Computed properties of CsK3Br4 (Pm-3m)

CsK3Br4 was derived from KBr (Fm-3m) by replacing 25% of the K by Cs in an ordered pattern.

VASP relaxed the cell in PBEsol, with PBE PAW potentials (K_sv, Br, Cs_sv), a 450 eV cutoff, Gaussian smearing of 0.02 eV. That geometry also served for the hybrid PBE0 (PySCF). A copy was also relaxed with the machine-learned potential PET-OMAD-S.

Computing times, on virtual CPUs of a shared server
Method | k-points | One run
PBEsol (VASP) | 4×4×4 | not given
LAK (VASP) | 4×4×4 | not given
PBE0 (PySCF) | 2×2×2 | 7.7 min on 1 CPU
PET-OMAD-S | n/a | under 1 s on 1 CPU
One run is the wall time to compute the 8-atom cell from scratch, at fixed geometry with those k-points, plus any analysis of its bands, orbitals and charges, which differs between methods.

The formation energy's elemental references include the Br2 molecule. The thermal expansion is from quasi-harmonic theory to first order, for the perfect crystal. Against 85 measured crystals, PBEsol's mean coefficient was typically 8% off in insulators and 12% in metals, mostly too low, and one time in ten a quarter off or more. The phonons were computed in supercells, with k-meshes of their own. The learned potential's expansion is only a rough guide: typically 10% off PBEsol's, and at times a third or more.

The crystal is cubic, Pm-3m (No. 221), with a = 6.779 Å. Its sites are Cs 1a (0, 0, 0); K 3c (0, 1/2, 1/2); Br 1b (1/2, 1/2, 1/2), 3d (0, 0, 1/2).

Property | PBEsol | PBE0 | PET-OMAD-S
Band gap (eV) | 4.00 | 6.13 | n/a
Formation energy (eV/atom) | −1.835 | n/a | −1.826
Volume per atom (Å³) | 38.94 | n/a | 38.82
Mean linear thermal expansion coefficient at 300 K (10⁻⁶/K) | 42.0 | n/a | 42.7

In PBEsol the gap is direct in this ordered cell; the valence edge is mainly Br p.

At 0 K, PBEsol finds no imaginary vibration at the zone centre. Its PBEsol energy of mixing from KBr and CsBr in the Fm-3m structure is +29 meV/atom.